Relaxed structures: Co2Ag

Films of Co2Ag with (10-10) faces were cut to different thicknesses. Each has the bulk's composition, and bare surfaces. The in-plane lattice was held at the bulk's, and all atoms relaxed.

The (10-10) surface of Co2Ag (P-3m1), 4.5 Å film, spin-polarized, relaxed in r2SCAN:
12
Lattice="2.6437 0 0 0 12.9273 0 0 0 16.0205" pbc="T T F"
Ag 1.322 11.524 6.543
Co 1.322 3.479 6.552
Ag 0 1.115 6.869
Co 0 5.407 6.866
Co 1.322 7.415 7.217
Co 0 9.388 7.544
Co 0 3.539 8.477
Co 1.322 5.512 8.804
Co 0 7.52 9.155
Ag 0 11.812 9.152
Ag 1.322 1.404 9.477
Co 1.322 9.448 9.468

The (10-10) surface of Co2Ag (P-3m1), 4.5 Å film, spin-polarized, relaxed in PBEsol:
12
Lattice="2.6158 0 0 0 12.7713 0 0 0 16.0205" pbc="T T F"
Co 1.308 3.362 6.429
Ag 1.308 11.331 6.595
Co 0 5.295 6.795
Ag 0 1.061 6.869
Co 1.308 7.3 7.263
Co 0 9.274 7.664
Co 0 3.497 8.357
Co 1.308 5.471 8.757
Co 0 7.476 9.225
Ag 0 11.711 9.151
Ag 1.308 1.44 9.425
Co 1.308 9.41 9.591

The (10-10) surface of Co2Ag (P-3m1), 6.8 Å film, spin-polarized, relaxed in r2SCAN:
18
Lattice="2.6437 0 0 0 12.9273 0 0 0 18.2859" pbc="T T F"
Ag 1.322 11.479 6.276
Ag 0 1.084 6.893
Co 1.322 3.473 6.946
Co 1.322 7.376 6.927
Co 0 5.405 7.309
Co 0 9.331 7.345
Ag 0 11.705 8.798
Co 0 3.523 8.899
Co 0 7.468 8.912
Co 1.322 5.459 9.374
Co 1.322 9.404 9.387
Ag 1.322 1.222 9.487
Co 1.322 3.597 10.941
Co 1.322 7.522 10.977
Co 0 9.454 11.34
Co 0 5.551 11.359
Ag 1.322 11.844 11.393
Ag 0 1.448 12.01

The (10-10) surface of Co2Ag (P-3m1), 6.8 Å film, spin-polarized, relaxed in PBEsol:
18
Lattice="2.6158 0 0 0 12.7713 0 0 0 18.2859" pbc="T T F"
Ag 1.308 11.357 6.297
Co 1.308 7.324 6.848
Ag 0 1.095 6.936
Co 1.308 3.45 6.908
Co 0 9.228 7.35
Co 0 5.373 7.352
Ag 0 11.561 8.787
Co 0 3.471 8.856
Co 0 7.382 8.856
Co 1.308 5.39 9.43
Co 1.308 9.301 9.43
Ag 1.308 1.211 9.499
Co 1.308 3.543 10.936
Co 1.308 7.399 10.934
Co 0 5.447 11.438
Co 0 9.321 11.377
Ag 1.308 11.676 11.35
Ag 0 1.415 11.988

The (10-10) surface of Co2Ag (P-3m1), 9.1 Å film, spin-polarized, relaxed in r2SCAN:
24
Lattice="2.6437 0 0 0 12.9273 0 0 0 20.5512" pbc="T T F"
Ag 1.322 11.365 6.087
Ag 0 1.006 6.723
Co 1.322 7.287 7.096
Co 1.322 3.329 7.277
Co 0 9.287 7.296
Co 0 5.284 7.431
Ag 0 11.768 8.587
Co 0 7.56 9.048
Co 0 3.605 9.215
Co 1.322 9.514 9.314
Ag 1.322 1.248 9.401
Co 1.322 5.581 9.441
Co 1.322 7.346 11.111
Co 1.322 3.413 11.238
Ag 1.322 11.679 11.15
Co 0 9.323 11.336
Co 0 5.367 11.503
Ag 0 1.159 11.965
Co 0 7.643 13.121
Co 0 3.641 13.255
Co 1.322 9.598 13.274
Co 1.322 5.64 13.455
Ag 0 11.921 13.829
Ag 1.322 1.562 14.464

The (10-10) surface of Co2Ag (P-3m1), 9.1 Å film, spin-polarized, relaxed in PBEsol:
24
Lattice="2.6158 0 0 0 12.7713 0 0 0 20.5512" pbc="T T F"
Ag 1.308 11.127 6.175
Ag 0 0.867 6.759
Co 1.308 7.1 6.882
Co 1.308 3.159 7.252
Co 0 9.05 7.296
Co 0 5.161 7.514
Ag 0 11.461 8.66
Co 0 7.286 8.873
Co 0 3.439 9.172
Co 1.308 9.215 9.342
Ag 1.308 1.141 9.364
Co 1.308 5.369 9.573
Co 1.308 7.402 10.979
Co 1.308 3.556 11.209
Ag 1.308 11.63 11.187
Co 0 9.333 11.38
Co 0 5.485 11.678
Ag 0 1.31 11.891
Co 0 7.61 13.037
Co 0 3.721 13.255
Co 1.308 9.612 13.299
Co 1.308 5.672 13.669
Ag 0 11.904 13.792
Ag 1.308 1.644 14.377
